Relaxed structures: Hf4CN3

In Hf4CN3, every N atom was replaced by B or O. Each began in the structure of Hf4CN3, and the atoms and the lattice relaxed within its symmetry.

Hf4CN3 (P4/mmm), relaxed in LDA (VASP):
{"group": "P4/mmm", "cell": {"a": 3.177, "c": 8.986}, "sites": [["C", "1a", 0, 0, 0], ["Hf", "1c", 0.5, 0.5, 0], ["Hf", "1d", 0.5, 0.5, 0.5], ["Hf", "2g", 0, 0, 0.2483], ["N", "1b", 0, 0, 0.5], ["N", "2h", 0.5, 0.5, 0.2526]]}

Hf4CN3 (P4/mmm), relaxed in LAK (VASP):
{"group": "P4/mmm", "cell": {"a": 3.235, "c": 9.151}, "sites": [["C", "1a", 0, 0, 0], ["Hf", "1c", 0.5, 0.5, 0], ["Hf", "1d", 0.5, 0.5, 0.5], ["Hf", "2g", 0, 0, 0.2454], ["N", "1b", 0, 0, 0.5], ["N", "2h", 0.5, 0.5, 0.2544]]}

Hf4CN3 (P4/mmm), relaxed in mBEEF (VASP):
{"group": "P4/mmm", "cell": {"a": 3.194, "c": 9.037}, "sites": [["C", "1a", 0, 0, 0], ["Hf", "1c", 0.5, 0.5, 0], ["Hf", "1d", 0.5, 0.5, 0.5], ["Hf", "2g", 0, 0, 0.246], ["N", "1b", 0, 0, 0.5], ["N", "2h", 0.5, 0.5, 0.2537]]}

Hf4CB3 (P4/mmm), relaxed in PBEsol (our DFT code):
{"group": "P4/mmm", "cell": {"a": 3.352, "c": 9.462}, "sites": [["B", "1b", 0, 0, 0.5], ["B", "2h", 0.5, 0.5, 0.2497], ["C", "1a", 0, 0, 0], ["Hf", "1c", 0.5, 0.5, 0], ["Hf", "1d", 0.5, 0.5, 0.5], ["Hf", "2g", 0, 0, 0.2409]]}

Hf4CB3 (P4/mmm), relaxed in LDA (VASP):
{"group": "P4/mmm", "cell": {"a": 3.332, "c": 9.406}, "sites": [["B", "1b", 0, 0, 0.5], ["B", "2h", 0.5, 0.5, 0.2498], ["C", "1a", 0, 0, 0], ["Hf", "1c", 0.5, 0.5, 0], ["Hf", "1d", 0.5, 0.5, 0.5], ["Hf", "2g", 0, 0, 0.2408]]}

Hf4CB3 (P4/mmm), relaxed in LAK (VASP):
{"group": "P4/mmm", "cell": {"a": 3.401, "c": 9.597}, "sites": [["B", "1b", 0, 0, 0.5], ["B", "2h", 0.5, 0.5, 0.2486], ["C", "1a", 0, 0, 0], ["Hf", "1c", 0.5, 0.5, 0], ["Hf", "1d", 0.5, 0.5, 0.5], ["Hf", "2g", 0, 0, 0.2404]]}

Hf4CB3 (P4/mmm), relaxed in mBEEF (VASP):
{"group": "P4/mmm", "cell": {"a": 3.357, "c": 9.468}, "sites": [["B", "1b", 0, 0, 0.5], ["B", "2h", 0.5, 0.5, 0.2491], ["C", "1a", 0, 0, 0], ["Hf", "1c", 0.5, 0.5, 0], ["Hf", "1d", 0.5, 0.5, 0.5], ["Hf", "2g", 0, 0, 0.2398]]}

Hf4CO3 (P4/mmm), unstable to distortion according to a learned potential, relaxed in PBEsol (our DFT code) (doubtful: two programs disagree under PBEsol):
{"group": "P4/mmm", "cell": {"a": 3.213, "c": 9.078}, "sites": [["C", "1a", 0, 0, 0], ["Hf", "1c", 0.5, 0.5, 0], ["Hf", "1d", 0.5, 0.5, 0.5], ["Hf", "2g", 0, 0, 0.2461], ["O", "1b", 0, 0, 0.5], ["O", "2h", 0.5, 0.5, 0.2472]]}

Hf4CO3 (P4/mmm), unstable to distortion according to a learned potential, relaxed in LDA (VASP):
{"group": "P4/mmm", "cell": {"a": 3.175, "c": 8.97}, "sites": [["C", "1a", 0, 0, 0], ["Hf", "1c", 0.5, 0.5, 0], ["Hf", "1d", 0.5, 0.5, 0.5], ["Hf", "2g", 0, 0, 0.2471], ["O", "1b", 0, 0, 0.5], ["O", "2h", 0.5, 0.5, 0.2477]]}

Hf4CO3 (P4/mmm), unstable to distortion according to a learned potential, relaxed in LAK (VASP):
{"group": "P4/mmm", "cell": {"a": 3.255, "c": 9.169}, "sites": [["C", "1a", 0, 0, 0], ["Hf", "1c", 0.5, 0.5, 0], ["Hf", "1d", 0.5, 0.5, 0.5], ["Hf", "2g", 0, 0, 0.2462], ["O", "1b", 0, 0, 0.5], ["O", "2h", 0.5, 0.5, 0.2457]]}

Hf4CO3 (P4/mmm), unstable to distortion according to a learned potential, relaxed in mBEEF (VASP):
{"group": "P4/mmm", "cell": {"a": 3.204, "c": 9.041}, "sites": [["C", "1a", 0, 0, 0], ["Hf", "1c", 0.5, 0.5, 0], ["Hf", "1d", 0.5, 0.5, 0.5], ["Hf", "2g", 0, 0, 0.2455], ["O", "1b", 0, 0, 0.5], ["O", "2h", 0.5, 0.5, 0.2469]]}

Hf4CO3 (P4/mmm), held on the lattice of Hf4CN3, relaxed in r2SCAN (our DFT code):
{"group": "P4/mmm", "cell": {"a": 3.221, "c": 9.11}, "sites": [["C", "1a", 0, 0, 0], ["Hf", "1c", 0.5, 0.5, 0], ["Hf", "1d", 0.5, 0.5, 0.5], ["Hf", "2g", 0, 0, 0.2463], ["O", "1b", 0, 0, 0.5], ["O", "2h", 0.5, 0.5, 0.2468]]}

Hf4CO3 (P4/mmm), held on the lattice of Hf4CN3, relaxed in PBEsol (our DFT code):
{"group": "P4/mmm", "cell": {"a": 3.203, "c": 9.059}, "sites": [["C", "1a", 0, 0, 0], ["Hf", "1c", 0.5, 0.5, 0], ["Hf", "1d", 0.5, 0.5, 0.5], ["Hf", "2g", 0, 0, 0.2462], ["O", "1b", 0, 0, 0.5], ["O", "2h", 0.5, 0.5, 0.2473]]}

Hf4CO3 (P4/mmm), held on the lattice of Hf4CN3, relaxed in LDA (VASP):
{"group": "P4/mmm", "cell": {"a": 3.177, "c": 8.986}, "sites": [["C", "1a", 0, 0, 0], ["Hf", "1c", 0.5, 0.5, 0], ["Hf", "1d", 0.5, 0.5, 0.5], ["Hf", "2g", 0, 0, 0.247], ["O", "1b", 0, 0, 0.5], ["O", "2h", 0.5, 0.5, 0.2477]]}

Hf4CO3 (P4/mmm), held on the lattice of Hf4CN3, relaxed in LAK (VASP):
{"group": "P4/mmm", "cell": {"a": 3.235, "c": 9.151}, "sites": [["C", "1a", 0, 0, 0], ["Hf", "1c", 0.5, 0.5, 0], ["Hf", "1d", 0.5, 0.5, 0.5], ["Hf", "2g", 0, 0, 0.2461], ["O", "1b", 0, 0, 0.5], ["O", "2h", 0.5, 0.5, 0.246]]}

Hf4CO3 (P4/mmm), held on the lattice of Hf4CN3, relaxed in mBEEF (VASP):
{"group": "P4/mmm", "cell": {"a": 3.194, "c": 9.037}, "sites": [["C", "1a", 0, 0, 0], ["Hf", "1c", 0.5, 0.5, 0], ["Hf", "1d", 0.5, 0.5, 0.5], ["Hf", "2g", 0, 0, 0.2454], ["O", "1b", 0, 0, 0.5], ["O", "2h", 0.5, 0.5, 0.247]]}
